Relaxed structures: NaPuCO5

Biaxial strain was applied to NaPuCO5 in the (11-20) plane. Positive strain is tensile. The atoms and the rest of the lattice relaxed, so that the only stress is the imposed one.

NaPuCO5 (P63/mmc), +1.2% biaxial strain in the (11-20) plane, spin-polarized, relaxed in PBEsol:
{"group": "Cmcm", "cell": {"a": 4.989, "b": 8.792, "c": 9.413}, "sites": [["C", "4c", 0, 0.3337, 0.75], ["Na", "4a", 0, 0, 0], ["O", "4c", 0, 0.1871, 0.75], ["O", "8f", 0, 0.3353, 0.0587], ["O", "8g", 0.2235, 0.4066, 0.75], ["Pu", "4c", 0, 0.3346, 0.25]]}

NaPuCO5 (P63/mmc), +1.2% biaxial strain in the (11-20) plane, spin-polarized, relaxed in r2SCAN:
{"group": "Cmcm", "cell": {"a": 5.02, "b": 8.85, "c": 9.346}, "sites": [["C", "4c", 0, 0.3338, 0.75], ["Na", "4a", 0, 0, 0], ["O", "4c", 0, 0.1884, 0.75], ["O", "8f", 0, 0.3353, 0.0578], ["O", "8g", 0.2216, 0.4061, 0.75], ["Pu", "4c", 0, 0.3346, 0.25]]}

NaPuCO5 (P63/mmc), +2.4% biaxial strain in the (11-20) plane, spin-polarized, relaxed in PBEsol:
{"group": "Cmcm", "cell": {"a": 4.964, "b": 8.897, "c": 9.524}, "sites": [["C", "4c", 0, 0.3339, 0.75], ["Na", "4a", 0, 0, 0], ["O", "4c", 0, 0.1887, 0.75], ["O", "8f", 0, 0.3372, 0.0609], ["O", "8g", 0.2247, 0.4057, 0.75], ["Pu", "4c", 0, 0.336, 0.25]]}

NaPuCO5 (P63/mmc), +2.4% biaxial strain in the (11-20) plane, spin-polarized, relaxed in r2SCAN:
{"group": "Cmcm", "cell": {"a": 4.995, "b": 8.954, "c": 9.457}, "sites": [["C", "4c", 0, 0.3342, 0.75], ["Na", "4a", 0, 0, 0], ["O", "4c", 0, 0.1902, 0.75], ["O", "8f", 0, 0.3372, 0.06], ["O", "8g", 0.2228, 0.4053, 0.75], ["Pu", "4c", 0, 0.3358, 0.25]]}

NaPuCO5 (P63/mmc), +3.6% biaxial strain in the (11-20) plane, spin-polarized, relaxed in PBEsol:
{"group": "Cmcm", "cell": {"a": 4.942, "b": 9.001, "c": 9.636}, "sites": [["C", "4c", 0, 0.3339, 0.75], ["Na", "4a", 0, 0, 0], ["O", "4c", 0, 0.19, 0.75], ["O", "8f", 0, 0.3392, 0.0631], ["O", "8g", 0.2259, 0.4045, 0.75], ["Pu", "4c", 0, 0.3374, 0.25]]}

NaPuCO5 (P63/mmc), +3.6% biaxial strain in the (11-20) plane, spin-polarized, relaxed in r2SCAN:
{"group": "Cmcm", "cell": {"a": 4.973, "b": 9.059, "c": 9.568}, "sites": [["C", "4c", 0, 0.3344, 0.75], ["Na", "4a", 0, 0, 0], ["O", "4c", 0, 0.1918, 0.75], ["O", "8f", 0, 0.339, 0.0621], ["O", "8g", 0.2239, 0.4044, 0.75], ["Pu", "4c", 0, 0.3371, 0.25]]}

NaPuCO5 (P63/mmc), +3.6% biaxial strain in the (11-20) plane, other dimensions held, spin-polarized, relaxed in PBEsol:
{"group": "Cmcm", "cell": {"a": 5.016, "b": 9.001, "c": 9.636}, "sites": [["C", "4c", 0, 0.3335, 0.75], ["Na", "4a", 0, 0, 0], ["O", "4c", 0, 0.1898, 0.75], ["O", "8f", 0, 0.3376, 0.0633], ["O", "8g", 0.2227, 0.4045, 0.75], ["Pu", "4c", 0, 0.3363, 0.25]]}

NaPuCO5 (P63/mmc), +3.6% biaxial strain in the (11-20) plane, other dimensions held, spin-polarized, relaxed in r2SCAN:
{"group": "Cmcm", "cell": {"a": 5.049, "b": 9.059, "c": 9.568}, "sites": [["C", "4c", 0, 0.334, 0.75], ["Na", "4a", 0, 0, 0], ["O", "4c", 0, 0.1915, 0.75], ["O", "8f", 0, 0.3373, 0.0623], ["O", "8g", 0.2207, 0.4044, 0.75], ["Pu", "4c", 0, 0.336, 0.25]]}
